Relaxed structures from a DFT study of Zn on Cu's site in Cu2O (Pn-3m)

They can include metastable forms and reference structures, such as a clean host or a free molecule. Learned potentials proposed many of the starting structures, and made any amorphous part.

A periodic cell (Cu35O18Zn, charge +1), relaxed in r2SCAN:
54
Lattice="0 -4.2466 -8.4931 -8.4931 0 4.2466 -4.2466 8.4931 0" pbc="T T T"
O -3.18 1.067 -7.432
Cu -4.275 -2.102 -6.362
Cu -6.378 0.025 -6.363
Cu -2.112 0.014 -6.365
Cu -4.249 2.119 -6.371
Cu -6.388 4.274 -6.414
O -5.32 3.218 -5.361
O -1.044 -1.056 -5.317
O -5.316 -1.027 -5.297
O -9.567 3.197 -5.313
Cu -6.361 2.157 -4.272
Cu -4.253 4.248 -4.266
Cu -6.356 -2.105 -4.233
Cu -2.108 -2.11 -4.25
Cu -8.484 0.039 -4.233
Cu -4.246 0.017 -4.228
Cu -10.591 2.109 -4.244
Cu -2.133 2.117 -4.236
Cu -8.506 4.26 -4.245
O -7.424 -3.208 -3.207
O -7.402 1.098 -3.187
O -3.182 1.064 -3.157
O -7.41 5.306 -3.199
Cu -8.421 -2.1 -2.094
Cu -4.237 -2.132 -2.144
Cu -2.136 -0.059 -2.146
Cu -6.37 0.002 -2.134
Cu -8.487 2.126 -2.119
Cu -4.261 2.124 -2.111
Cu -10.615 4.217 -2.136
Cu -6.364 4.242 -2.122
Cu -4.22 6.37 -2.118
O -5.325 -1.09 -1.088
O -9.565 3.168 -1.056
O -5.324 3.176 -1.042
O -5.289 7.419 -1.044
Cu -8.499 0.009 0.016
Cu -4.296 -0.013 -0.013
Cu -6.398 2.136 0.033
Cu -2.16 2.131 0.013
Cu -8.512 4.245 -0.003
Cu -4.252 4.247 0.005
Cu -6.392 6.338 -0.027
Cu -10.63 6.354 -0.016
Zn -0.366 0.293 0.07
O -3.248 1.07 1.049
O -7.467 1.083 1.105
O -11.682 5.295 1.055
O -7.454 5.308 1.06
Cu -6.369 0.013 2.113
Cu -10.624 4.248 2.132
Cu -8.515 6.366 2.125
Cu -8.526 2.134 2.177
O -9.575 3.209 3.233

A periodic cell (Cu35O18Zn, charge -1), relaxed in r2SCAN:
54
Lattice="0 -4.2466 -8.4931 -8.4931 0 4.2466 -4.2466 8.4931 0" pbc="T T T"
O -3.163 1.059 -7.389
Cu -2.079 -0.009 -6.353
Cu -6.488 4.309 -6.378
Cu -4.444 -2.023 -6.315
Cu -4.277 2.064 -6.323
O -0.954 -1.093 -5.374
O -5.389 3.185 -5.378
O -9.583 3.197 -5.322
O -5.412 -0.905 -5.233
Cu -2.016 -2.125 -4.276
Cu -4.282 4.202 -4.323
Cu -8.507 4.262 -4.262
Cu -6.306 -2.141 -4.197
Cu -8.528 0.094 -4.245
Cu -4.266 0.069 -4.182
Cu -10.558 2.061 -4.241
Cu -6.391 2.141 -4.249
Cu -2.143 2.067 -4.185
O -7.334 -3.333 -3.251
O -7.34 5.281 -3.251
O -7.395 1.057 -3.157
O -3.161 1.02 -3.063
Cu -8.361 -2.192 -2.16
Cu -10.505 4.151 -2.176
Cu -8.41 6.337 -2.188
Cu -4.159 6.323 -2.197
Cu -2.025 -0.108 -2.13
Cu -6.326 -0.038 -2.141
Cu -8.48 2.066 -2.075
Cu -6.299 4.237 -2.15
Cu -4.254 2.094 -2.041
O -5.22 -1.093 -1.123
O -5.132 7.359 -1.058
O -9.55 3.101 -1.003
O -5.327 3.173 -1.006
Cu -10.563 6.33 -0.11
Cu -6.288 6.315 -0.072
Cu -8.517 0.016 0.015
Cu -4.382 0.058 0.045
Cu -8.51 4.226 0.009
Cu -4.25 4.25 0.044
Zn -0.565 0.435 0.113
Cu -6.431 2.141 0.059
Cu -2.28 2.248 0.071
O -11.659 5.273 0.911
O -7.463 5.374 0.989
O -7.524 1.105 1.127
O -3.393 1.163 1.138
Cu -6.355 0.029 2.068
Cu -10.648 4.309 2.096
Cu -6.458 4.353 2.14
Cu -8.517 6.426 2.072
Cu -8.599 2.195 2.163
O -9.643 3.293 3.231

A periodic cell (Cu35O18Zn, atomic moments summing to 0.9 μB), relaxed in r2SCAN:
54
Lattice="0 -4.2466 -8.4931 -8.4931 0 4.2466 -4.2466 8.4931 0" pbc="T T T"
O -3.162 1.051 -7.402
Cu -2.069 -0.005 -6.362
Cu -6.461 4.303 -6.401
Cu -4.392 -2.039 -6.325
Cu -4.264 2.08 -6.347
O -0.969 -1.084 -5.352
O -5.37 3.199 -5.392
O -5.393 -0.937 -5.254
O -9.584 3.2 -5.319
Cu -2.037 -2.127 -4.273
Cu -6.379 2.151 -4.266
Cu -4.28 4.22 -4.316
Cu -8.505 4.259 -4.26
Cu -6.345 -2.123 -4.216
Cu -4.27 0.05 -4.187
Cu -8.511 0.077 -4.231
Cu -10.566 2.076 -4.236
Cu -2.137 2.073 -4.193
O -7.369 -3.301 -3.242
O -7.387 1.075 -3.165
O -7.363 5.289 -3.24
O -3.162 1.018 -3.087
Cu -10.563 4.152 -2.162
Cu -8.424 6.344 -2.172
Cu -4.163 6.347 -2.166
Cu -8.364 -2.164 -2.133
Cu -2.05 -0.103 -2.128
Cu -6.328 -0.027 -2.144
Cu -8.48 2.084 -2.087
Cu -4.254 2.09 -2.062
Cu -6.327 4.231 -2.146
O -5.252 -1.101 -1.11
O -9.563 3.115 -1.019
O -5.323 3.172 -1.025
O -5.168 7.382 -1.04
Cu -10.582 6.327 -0.078
Cu -6.317 6.324 -0.058
Cu -8.501 0.015 0.021
Cu -4.347 0.032 0.023
Cu -6.422 2.149 0.048
Cu -8.519 4.234 -0.002
Cu -4.25 4.248 0.027
Zn -0.515 0.416 0.094
Cu -2.251 2.214 0.055
O -11.672 5.274 0.958
O -7.469 5.36 1.003
O -7.505 1.112 1.126
O -3.353 1.14 1.108
Cu -6.365 0.041 2.099
Cu -10.643 4.282 2.108
Cu -6.437 4.338 2.131
Cu -8.521 6.411 2.087
Cu -8.578 2.179 2.182
O -9.626 3.267 3.245

A periodic cell (Cu35O18Zn, charge +1), relaxed in r2SCAN:
54
Lattice="0 -4.2466 -8.4931 -8.4931 0 4.2466 -4.2466 8.4931 0" pbc="T T T"
O -3.208 1.101 -7.467
Cu -4.245 -2.104 -6.405
Cu -2.149 0.052 -6.389
Cu -4.251 2.171 -6.406
Cu -6.373 4.256 -6.411
O -5.298 -1.035 -5.347
O -1.087 -1.021 -5.342
O -9.564 3.24 -5.29
O -5.288 3.245 -5.344
Cu -4.252 0.034 -4.278
Cu -10.642 2.185 -4.25
Cu -6.354 2.178 -4.283
Cu -6.329 -2.072 -4.234
Cu -2.116 -2.078 -4.248
Cu -8.478 0.027 -4.243
Cu -8.485 4.295 -4.231
Cu -4.232 4.283 -4.249
O -7.413 -3.151 -3.187
O -7.414 1.119 -3.218
O -3.209 1.102 -3.207
O -7.405 5.348 -3.179
Cu -6.388 0.026 -2.155
Cu -2.176 0.002 -2.159
Cu -8.477 -2.066 -2.129
Cu -4.257 -2.101 -2.137
Cu -8.476 2.149 -2.132
Cu -4.275 2.148 -2.138
Cu -10.589 4.284 -2.111
Cu -6.367 4.27 -2.114
Cu -4.286 6.369 -2.143
O -5.355 -1.06 -1.092
O -9.545 3.194 -1.065
O -5.335 3.181 -1.053
O -5.349 7.443 -1.078
Cu -8.514 0.013 -0.014
Cu -4.276 -0.006 -0.043
Cu -10.628 2.147 -0.018
Cu -6.399 2.133 0.019
Cu -2.118 2.107 -0.008
Cu -8.504 4.268 0.001
Cu -4.274 4.264 -0.014
Cu -10.635 6.371 -0.01
Cu -6.427 6.377 -0.014
O -3.214 1.051 1.026
O -7.466 1.066 1.077
O -11.668 5.321 1.086
O -7.47 5.334 1.082
Cu -6.381 4.274 2.113
Cu -8.527 6.402 2.139
Cu -6.409 0.034 2.157
Cu -8.514 2.12 2.155
Cu -10.617 4.258 2.152
O -9.553 3.198 3.213
Zn -8.498 0.091 4.163

A periodic cell (Cu35O18Zn, atomic moments summing to 0.9 μB), relaxed in r2SCAN:
54
Lattice="0 -4.2466 -8.4931 -8.4931 0 4.2466 -4.2466 8.4931 0" pbc="T T T"
O -3.134 1.133 -7.457
Cu -4.206 -2.133 -6.389
Cu -2.135 0.006 -6.401
Cu -6.336 -0.056 -6.333
Cu -4.231 2.087 -6.322
Cu -6.415 4.227 -6.344
O -9.548 3.249 -5.402
O -5.302 -1.151 -5.283
O -1.14 -1.092 -5.313
O -5.329 3.157 -5.315
Cu -8.504 0.01 -4.285
Cu -4.246 -0.047 -4.258
Cu -10.576 2.178 -4.308
Cu -8.478 4.238 -4.274
Cu -4.269 4.234 -4.258
Cu -6.372 -2.155 -4.16
Cu -2.176 -2.148 -4.221
Cu -6.385 2.101 -4.243
O -7.44 1.031 -3.187
O -3.168 1.025 -3.225
O -7.507 -3.25 -3.147
O -7.462 5.274 -3.142
Cu -4.188 2.132 -2.176
Cu -8.549 -2.164 -2.095
Cu -2.176 -0.061 -2.114
Cu -6.377 -0.029 -2.127
Cu -8.491 2.114 -2.138
Cu -10.643 4.233 -2.094
Cu -6.337 4.25 -2.116
Cu -8.517 6.35 -2.09
Cu -4.341 6.351 -2.097
O -9.544 3.184 -1.077
O -5.203 3.222 -1.102
O -5.317 -1.061 -1.034
O -5.363 7.42 -0.975
Cu -8.524 0.012 -0.104
Cu -6.302 2.148 -0.105
Cu -2.084 2.134 -0.069
Cu -4.218 0.006 -0.006
Cu -10.614 2.103 -0.041
Cu -8.483 4.211 0.016
Cu -4.18 4.292 -0.014
Cu -10.665 6.375 -0.01
Cu -6.405 6.347 0.08
O -7.424 1.102 0.89
O -3.129 1.082 1.024
O -7.43 5.234 1.121
O -11.744 5.34 1.058
Cu -6.369 0.058 2.006
Cu -8.481 2.159 1.995
Cu -10.635 4.285 2.08
Cu -8.482 6.362 2.12
O -9.538 3.214 3.095
Zn -8.273 0.264 3.712

A periodic cell (Cu35O18Zn, charge -1), relaxed in r2SCAN:
54
Lattice="0 -4.2466 -8.4931 -8.4931 0 4.2466 -4.2466 8.4931 0" pbc="T T T"
Zn -4.452 3.978 -7.837
O -3.161 1.068 -7.299
Cu -4.226 -2.069 -6.396
Cu -2.076 -0.047 -6.319
Cu -4.265 2.088 -6.171
Cu -6.36 4.175 -6.185
O -5.285 -0.908 -5.442
O -0.949 -1.104 -5.31
O -9.6 3.144 -5.331
O -5.376 3.075 -5.009
Cu -6.303 -2.07 -4.444
Cu -2.056 -2.14 -4.265
Cu -8.613 -0.055 -4.261
Cu -4.243 0.062 -4.279
Cu -8.528 4.231 -4.29
Cu -10.614 2.064 -4.221
Cu -2.16 2.159 -4.206
Cu -4.252 4.227 -4.121
Cu -6.513 2.048 -4.043
O -7.32 -3.115 -3.357
O -7.434 5.302 -3.257
O -7.618 0.952 -3.087
O -3.201 1.062 -3.141
Cu -8.348 -2.077 -2.2
Cu -4.182 -2.077 -2.189
Cu -2.015 0.051 -2.163
Cu -10.541 4.361 -2.178
Cu -4.124 6.493 -2.21
Cu -6.382 -0.001 -2.117
Cu -4.228 2.158 -2.075
Cu -6.359 4.313 -2.139
Cu -8.604 2.101 -2.045
O -5.187 -0.973 -1.119
O -5.262 3.301 -1.067
O -5.106 7.585 -1.118
O -9.609 3.249 -1.026
Cu -10.515 6.432 -0.091
Cu -6.276 6.475 -0.141
Cu -8.452 0.044 -0.002
Cu -4.185 0.062 0.031
Cu -2.187 2.141 0.029
Cu -6.327 2.218 -0.031
Cu -8.492 4.331 -0.044
Cu -4.18 4.291 0.05
O -7.405 5.454 0.928
O -7.371 1.14 1.024
O -11.597 5.39 0.973
O -3.125 1.033 1.183
Cu -8.485 2.207 2.031
Cu -6.386 4.362 1.999
Cu -6.272 0.062 2.052
Cu -10.623 4.286 2.077
Cu -8.494 6.409 2.068
O -9.633 3.142 3.122

A periodic cell (Cu79O40Zn, charge +1), relaxed in r2SCAN:
120
Lattice="4.2466 8.4931 8.4931 8.4931 -4.2466 8.4931 4.2466 8.4931 -8.4931" pbc="T T T"
Cu 6.371 6.366 -4.25
Cu 6.375 10.609 -4.247
O 5.297 5.311 -3.199
O 5.31 9.545 -3.193
Cu 6.353 4.24 -2.14
Cu 4.244 6.379 -2.138
Cu 8.49 6.358 -2.127
Cu 6.376 8.488 -2.129
Cu 8.5 10.614 -2.122
Cu 6.381 12.732 -2.124
O 3.185 3.198 -1.066
O 7.44 7.428 -1.063
O 7.441 11.676 -1.057
Cu 2.145 2.132 0.008
Cu 8.448 4.232 -0.016
Cu 4.25 4.254 -0.002
Cu 6.368 6.373 -0.004
Cu 10.583 6.381 0.013
Cu 8.489 8.497 0.002
Cu 6.371 10.617 0
Cu 10.619 10.613 0.006
Cu 8.5 12.739 0.002
Zn 12.382 4.539 0.065
O 1.069 1.029 1.033
O 9.504 5.309 1.042
O 5.307 1.047 1.066
O 5.313 5.312 1.062
O 9.556 9.549 1.067
O 5.301 9.563 1.06
O 9.56 13.809 1.061
Cu 2.131 -0.033 2.11
Cu 4.252 2.114 2.125
Cu 8.485 2.115 2.114
Cu 6.37 4.244 2.121
Cu 2.142 4.25 2.13
Cu 10.606 4.269 2.08
Cu 4.256 6.375 2.128
Cu 8.471 6.385 2.129
Cu 6.358 8.507 2.129
Cu 10.624 8.498 2.132
Cu 8.487 10.609 2.13
Cu 6.364 12.729 2.124
Cu 10.619 12.739 2.124
Cu 8.495 14.861 2.121
Cu 12.816 6.384 2.151
O 11.673 3.217 3.138
O 3.196 -1.071 3.188
O 3.193 3.176 3.188
O 7.438 3.185 3.178
O 7.419 7.449 3.194
O 11.696 7.424 3.174
O 7.417 11.666 3.191
O 11.678 11.676 3.187
Cu 4.252 -0.003 4.249
Cu 8.498 0.007 4.249
Cu 6.377 2.122 4.244
Cu 10.621 2.144 4.215
Cu 4.254 4.24 4.248
Cu 8.493 4.249 4.241
Cu 12.74 4.25 4.231
Cu 6.37 6.371 4.249
Cu 10.624 6.376 4.242
Cu 12.747 8.491 4.247
Cu 10.615 10.615 4.247
Cu 8.482 12.737 4.239
Cu 12.741 12.735 4.248
Cu 8.489 8.503 4.252
Cu 6.349 10.622 4.269
O 5.315 1.06 5.307
O 9.571 1.077 5.29
O 5.323 5.296 5.309
O 9.556 5.314 5.293
O 13.816 9.548 5.308
O 5.279 9.571 5.347
O 9.554 9.557 5.312
O 13.809 13.785 5.321
Cu 14.857 12.677 6.347
Cu 8.472 -2.119 6.419
Cu 6.366 0.002 6.383
Cu 10.624 0.019 6.363
Cu 8.507 2.126 6.363
Cu 6.384 4.234 6.372
Cu 10.62 4.253 6.355
Cu 4.283 6.368 6.378
Cu 8.494 6.374 6.361
Cu 12.744 6.362 6.362
Cu 6.377 8.502 6.359
Cu 10.616 8.487 6.366
Cu 8.491 10.622 6.368
Cu 12.736 10.6 6.36
O 7.442 3.172 7.436
O 11.681 3.194 7.419
O 7.423 7.435 7.423
O 11.678 7.423 7.421
O 11.656 11.657 7.408
O 7.42 -1.046 7.477
O 15.957 11.672 7.456
Cu 8.509 0.021 8.513
Cu 10.629 2.133 8.49
Cu 8.502 4.24 8.493
Cu 12.741 4.251 8.488
Cu 6.397 6.35 8.491
Cu 10.619 6.365 8.489
Cu 8.49 8.488 8.492
Cu 12.733 8.483 8.489
Cu 10.605 10.602 8.488
Cu 14.852 10.58 8.465
O 9.579 1.074 9.566
O 9.564 5.301 9.554
O 13.796 9.545 9.551
Cu 8.505 2.13 10.624
Cu 10.627 4.246 10.621
Cu 8.504 6.359 10.619
Cu 12.736 6.37 10.626
Cu 10.617 8.482 10.626
O 11.689 3.188 11.687
O 11.679 7.428 11.698
Cu 10.628 2.121 12.742
Cu 10.614 6.363 12.749
Cu 12.738 4.252 12.755

A periodic cell (Cu79O40Zn, charge -1), relaxed in r2SCAN:
120
Lattice="4.2466 8.4931 8.4931 8.4931 -4.2466 8.4931 4.2466 8.4931 -8.4931" pbc="T T T"
Cu 6.334 10.591 -4.282
Cu 6.355 6.339 -4.223
O 5.254 5.312 -3.169
O 5.278 9.53 -3.215
Cu 6.348 4.262 -2.13
Cu 4.197 6.401 -2.132
Cu 8.5 6.377 -2.095
Cu 6.366 8.506 -2.148
Cu 8.467 10.661 -2.144
Cu 6.379 12.755 -2.136
O 3.123 3.252 -1.059
O 7.44 7.48 -1.068
O 7.445 11.721 -1.048
Cu 2.168 2.088 0.007
Cu 4.2 4.309 -0.01
Cu 8.351 4.321 0.03
Cu 6.352 6.431 -0.01
Cu 10.471 6.495 0.042
Cu 8.481 8.533 0.025
Cu 10.588 10.646 0.045
Cu 6.355 10.669 -0.013
Cu 8.524 12.759 0.022
Zn 12.194 4.694 0.096
O 1.133 0.934 0.999
O 5.322 1.067 1.032
O 5.28 5.36 1.039
O 5.255 9.621 1.018
O 9.351 5.421 1.106
O 9.53 9.581 1.115
O 9.582 13.82 1.09
Cu 2.197 -0.091 2.083
Cu 4.229 2.113 2.079
Cu 8.489 2.157 2.075
Cu 6.361 4.292 2.088
Cu 10.534 4.327 2.059
Cu 12.844 6.322 2.086
Cu 4.228 6.403 2.127
Cu 10.633 8.509 2.128
Cu 6.306 8.605 2.128
Cu 10.627 12.745 2.15
Cu 8.334 6.485 2.181
Cu 8.457 10.654 2.154
Cu 8.481 14.851 2.15
O 3.153 3.154 3.149
O 7.438 3.225 3.142
O 11.619 3.233 3.11
O 11.74 7.414 3.109
O 3.21 -1.135 3.215
O 7.362 11.707 3.191
O 11.699 11.696 3.209
O 7.351 7.604 3.254
Cu 4.229 -0.005 4.238
Cu 8.444 0.034 4.232
Cu 6.368 2.169 4.196
Cu 10.584 2.171 4.201
Cu 4.231 4.219 4.188
Cu 12.696 4.233 4.218
Cu 8.488 4.293 4.209
Cu 6.351 6.425 4.246
Cu 10.645 6.413 4.194
Cu 12.741 8.486 4.217
Cu 8.452 8.611 4.315
Cu 6.304 10.672 4.29
Cu 10.625 10.659 4.278
Cu 12.761 12.741 4.291
Cu 8.428 12.764 4.252
O 5.255 1.141 5.236
O 5.344 5.244 5.227
O 9.555 5.374 5.248
O 9.514 1.116 5.266
O 13.799 9.546 5.283
O 5.248 9.638 5.39
O 9.56 9.633 5.365
O 13.821 13.764 5.39
Cu 6.312 0.122 6.339
Cu 6.388 4.229 6.347
Cu 10.594 4.3 6.322
Cu 4.356 6.323 6.344
Cu 8.496 6.411 6.335
Cu 12.736 6.379 6.327
Cu 6.382 8.536 6.345
Cu 12.76 10.635 6.341
Cu 8.39 -2.04 6.429
Cu 10.559 0.067 6.364
Cu 8.454 2.16 6.353
Cu 10.62 8.529 6.379
Cu 8.46 10.688 6.397
Cu 14.943 12.657 6.366
O 11.633 3.235 7.405
O 7.418 7.44 7.407
O 11.696 7.449 7.4
O 16.09 11.637 7.436
O 11.681 11.688 7.396
O 7.317 -0.922 7.452
O 7.416 3.196 7.467
Cu 14.948 10.585 8.435
Cu 8.444 0.108 8.473
Cu 10.601 2.17 8.491
Cu 8.501 4.267 8.49
Cu 12.71 4.283 8.46
Cu 6.438 6.323 8.495
Cu 10.63 6.397 8.463
Cu 8.48 8.498 8.481
Cu 12.74 8.524 8.465
Cu 10.639 10.623 8.476
O 9.599 5.313 9.529
O 13.807 9.602 9.502
O 9.558 1.094 9.554
Cu 10.593 -0.014 10.591
Cu 8.5 2.138 10.634
Cu 10.644 4.263 10.621
Cu 8.528 6.339 10.617
Cu 12.692 6.403 10.616
Cu 10.608 8.498 10.607
Cu 14.833 8.537 10.598
O 11.694 3.218 11.714
O 11.623 7.426 11.708
Cu 10.624 2.136 12.746
Cu 12.734 4.295 12.792
Cu 10.582 6.354 12.785

A periodic cell (Cu79O40Zn, atomic moments summing to 0.9 μB), relaxed in r2SCAN:
120
Lattice="4.2466 8.4931 8.4931 8.4931 -4.2466 8.4931 4.2466 8.4931 -8.4931" pbc="T T T"
Cu 6.352 10.6 -4.26
Cu 6.364 6.356 -4.235
O 5.276 5.316 -3.183
O 5.278 9.536 -3.215
Cu 6.346 4.262 -2.123
Cu 4.223 6.4 -2.138
Cu 8.502 6.365 -2.112
Cu 6.359 8.502 -2.146
Cu 8.481 10.642 -2.13
Cu 6.372 12.744 -2.136
O 7.438 7.461 -1.079
O 7.439 11.705 -1.056
O 3.123 3.279 -1.029
Cu 2.15 2.119 0.017
Cu 6.359 2.131 -0.007
Cu 4.233 4.307 0.014
Cu 8.393 4.283 0.011
Cu 6.36 6.417 -0.011
Cu 10.504 6.46 0.041
Cu 8.477 8.525 0.009
Cu 6.362 10.644 -0.012
Cu 10.601 10.627 0.032
Cu 8.516 12.745 0.015
Zn 12.225 4.671 0.09
O 1.119 0.954 1.001
O 5.302 1.062 1.048
O 5.279 9.598 1.041
O 5.315 5.353 1.069
O 9.4 5.378 1.085
O 9.541 9.563 1.098
O 9.585 13.8 1.082
Cu 2.169 -0.082 2.085
Cu 4.239 2.123 2.109
Cu 8.493 2.138 2.087
Cu 6.364 4.268 2.122
Cu 10.546 4.303 2.076
Cu 12.857 6.336 2.114
Cu 4.244 6.401 2.134
Cu 10.628 8.501 2.144
Cu 6.326 8.56 2.134
Cu 8.471 10.633 2.146
Cu 8.486 14.832 2.138
Cu 8.399 6.452 2.173
Cu 10.628 12.733 2.155
O 11.639 3.217 3.106
O 11.732 7.406 3.132
O 3.21 -1.102 3.209
O 3.169 3.171 3.176
O 7.441 3.198 3.163
O 7.383 7.543 3.238
O 7.386 11.688 3.194
O 11.684 11.679 3.229
Cu 4.244 0.001 4.247
Cu 8.465 0.024 4.23
Cu 6.37 2.144 4.223
Cu 10.596 2.162 4.195
Cu 4.243 4.228 4.225
Cu 12.712 4.238 4.201
Cu 8.49 4.272 4.228
Cu 10.632 6.401 4.213
Cu 12.736 8.487 4.23
Cu 8.457 12.751 4.248
Cu 6.364 6.4 4.252
Cu 8.473 8.573 4.292
Cu 10.594 10.641 4.284
Cu 6.316 10.657 4.285
Cu 12.76 12.737 4.283
O 5.286 1.102 5.28
O 9.528 1.109 5.264
O 5.343 5.263 5.266
O 9.555 5.35 5.272
O 13.791 9.55 5.299
O 5.251 9.615 5.368
O 9.512 9.629 5.37
O 13.833 13.766 5.367
Cu 10.604 4.281 6.341
Cu 4.329 6.35 6.35
Cu 8.493 6.4 6.348
Cu 12.729 6.377 6.337
Cu 6.381 8.536 6.349
Cu 8.414 -2.066 6.422
Cu 6.332 0.055 6.365
Cu 10.566 0.068 6.368
Cu 8.481 2.152 6.36
Cu 6.393 4.233 6.368
Cu 10.592 8.529 6.372
Cu 12.737 10.617 6.364
Cu 8.408 10.685 6.394
Cu 14.923 12.652 6.363
O 11.659 3.221 7.412
O 7.413 7.441 7.411
O 11.675 7.45 7.396
O 11.66 11.677 7.41
O 7.365 -0.969 7.478
O 7.43 3.183 7.462
O 16.053 11.642 7.453
Cu 14.915 10.573 8.442
Cu 8.475 0.078 8.502
Cu 10.611 2.165 8.495
Cu 8.504 4.254 8.498
Cu 12.725 4.277 8.472
Cu 6.432 6.325 8.499
Cu 10.622 6.391 8.47
Cu 8.48 8.496 8.48
Cu 12.732 8.506 8.469
O 9.585 5.314 9.541
O 13.802 9.573 9.515
O 9.567 1.1 9.571
Cu 10.615 0.012 10.62
Cu 8.496 2.14 10.645
Cu 10.629 4.26 10.626
Cu 8.52 6.349 10.624
Cu 12.715 6.396 10.617
Cu 10.605 8.498 10.611
Cu 14.843 8.509 10.6
O 11.682 3.206 11.704
O 11.643 7.432 11.694
Cu 10.621 2.125 12.75
Cu 12.727 4.28 12.775
Cu 10.6 6.359 12.769

A periodic cell (Cu35O18Zn, charge +1), relaxed in r2SCAN:
54
Lattice="0 -4.2466 -8.4931 -8.4931 0 4.2466 -4.2466 8.4931 0" pbc="T T T"
O -3.189 1.071 -7.453
Cu -4.219 -2.12 -6.391
Cu -2.127 0.023 -6.374
Cu -4.241 2.141 -6.4
Cu -6.346 4.243 -6.403
O -5.287 -1.061 -5.336
O -1.072 -1.047 -5.316
O -9.557 3.203 -5.294
O -5.293 3.197 -5.331
Cu -4.243 0.004 -4.261
Cu -6.355 2.132 -4.269
Cu -4.235 4.249 -4.25
Cu -6.327 -2.099 -4.232
Cu -2.117 -2.111 -4.245
Cu -8.475 0.005 -4.239
Cu -10.629 2.151 -4.245
Cu -8.491 4.263 -4.229
O -7.407 -3.17 -3.173
O -7.41 1.079 -3.195
O -3.195 1.073 -3.193
O -7.412 5.316 -3.179
Cu -2.155 -0.024 -2.15
Cu -8.469 -2.097 -2.101
Cu -4.243 -2.123 -2.124
Cu -6.368 0.002 -2.133
Cu -8.472 2.12 -2.119
Cu -4.258 2.127 -2.13
Cu -6.364 4.244 -2.117
Cu -10.576 4.267 -2.1
Cu -4.257 6.345 -2.139
O -5.321 -1.07 -1.07
O -9.537 3.171 -1.056
O -5.319 3.169 -1.055
O -5.324 7.417 -1.074
Cu -8.499 -0.002 0.004
Cu -4.246 -0.015 -0.018
Zn -0.02 0.02 0.005
Cu -10.614 2.121 -0.004
Cu -6.377 2.115 0.017
Cu -2.098 2.094 -0.005
Cu -8.491 4.242 0.009
Cu -4.256 4.244 -0.01
Cu -6.406 6.346 -0.019
Cu -10.616 6.358 -0.003
O -3.175 1.044 1.042
O -7.439 1.052 1.081
O -11.66 5.293 1.069
O -7.448 5.309 1.082
Cu -6.383 0.004 2.147
Cu -10.603 4.226 2.127
Cu -6.367 4.247 2.119
Cu -8.513 6.368 2.139
Cu -8.487 2.109 2.152
O -9.541 3.179 3.205

A periodic cell (Cu35O18Zn, charge -1), relaxed in r2SCAN:
54
Lattice="0 -4.2466 -8.4931 -8.4931 0 4.2466 -4.2466 8.4931 0" pbc="T T T"
Zn -0.249 -4.038 -8.392
O -3.195 1.073 -7.369
Cu -6.307 0.119 -6.354
Cu -4.287 2.185 -6.374
Cu -4.293 -2.004 -6.28
Cu -2.126 0.013 -6.301
Cu -6.41 4.27 -6.293
O -1.085 -1.064 -5.225
O -5.331 -0.931 -5.196
O -5.277 3.232 -5.221
Cu -8.627 4.022 -4.464
Cu -2.223 -2.263 -4.352
Cu -10.637 2.009 -4.302
Cu -8.435 0.065 -4.206
Cu -6.321 2.122 -4.173
Cu -4.173 4.298 -4.186
Cu -6.3 -2.034 -4.08
Cu -4.14 0.008 -4.122
O -7.578 5.051 -3.41
O -7.373 -3.157 -3.084
O -7.346 1.033 -3.079
O -2.994 0.995 -3.064
Cu -4.658 6.194 -2.358
Cu -6.402 4.119 -2.291
Cu -8.387 6.266 -2.216
Cu -6.231 -0.038 -2.062
Cu -4.111 2.109 -2.104
Cu -8.393 -2.056 -1.991
Cu -8.417 2.115 -2.026
Cu -10.521 4.312 -2.014
O -6.294 6.732 -1.77
Cu -1.868 0.215 -1.639
O -5.087 -1.084 -1.061
O -5.241 3.217 -1.138
O -9.479 3.206 -0.973
Cu -8.312 4.325 -0.053
Cu -8.491 0.047 0.033
Cu -4.121 0.059 0.032
Cu -6.314 2.193 -0.033
Cu -2.182 2.248 -0.003
Cu -4.208 4.253 -0.003
Cu -10.52 6.444 -0.018
Cu -10.532 2.134 0.101
Cu -6.098 6.922 0.182
O -7.175 5.42 0.916
O -7.409 1.164 1.043
O -11.633 5.458 1.086
O -3.202 1.202 1.168
Cu -6.381 -0.031 1.985
Cu -8.393 6.328 1.961
Cu -10.609 4.342 2.135
Cu -8.527 2.131 2.167
O -9.68 7.223 2.958
O -9.529 3.303 3.207

A periodic cell (Cu35O18Zn, charge -1), relaxed in r2SCAN:
54
Lattice="0 -4.2466 -8.4931 -8.4931 0 4.2466 -4.2466 8.4931 0" pbc="T T T"
Zn -4.356 3.759 -8.261
O -3.089 0.98 -7.164
Cu -6.261 0.042 -6.374
Cu -4.257 -2.163 -6.264
Cu -6.347 4.25 -6.346
Cu -2.039 -0.139 -6.178
Cu -4.187 2.052 -6.126
O -9.601 2.945 -5.427
O -5.345 -1.078 -5.227
O -5.306 3.209 -5.216
O -0.969 -1.188 -5.135
Cu -8.651 4.061 -4.347
Cu -6.419 -2.152 -4.17
Cu -2.21 -2.248 -4.212
Cu -8.544 -0.057 -4.215
Cu -4.358 0.095 -4.184
Cu -10.603 1.958 -4.19
Cu -6.416 2.136 -4.196
Cu -4.285 4.318 -4.129
O -7.691 5.174 -3.291
O -7.496 -3.281 -3.185
O -7.503 1.045 -3.168
O -3.342 1.271 -3.154
Cu -2.378 -0.112 -2.412
Cu -6.55 4.235 -2.161
Cu -8.646 6.291 -2.152
O -5.772 6.803 -2.169
Cu -6.447 -0.026 -2.099
Cu -8.518 2.138 -2.071
Cu -8.444 -2.194 -2.042
Cu -4.348 2.32 -2.046
Cu -10.605 4.292 -2.039
Cu -3.939 6.521 -1.598
O -5.365 -1.073 -1.037
O -9.503 3.251 -0.966
O -5.36 3.414 -0.985
Cu -6.385 6.339 -0.464
Cu -4.253 -0.023 -0.004
Cu -2.182 2.099 0.025
Cu -6.346 2.251 0.048
Cu -8.345 4.332 0.007
Cu -8.439 0.03 0.058
Cu -10.632 2.254 0.095
Cu -4.202 4.346 0.129
Cu -10.661 6.367 0.071
O -7.178 5.413 0.977
O -3.227 1.038 1.104
O -7.359 1.12 1.088
O -11.727 5.38 1.198
Cu -8.37 6.321 2.029
Cu -6.377 -0.097 2.087
Cu -8.487 2.162 2.096
Cu -10.675 4.264 2.207
O -9.596 3.127 3.193
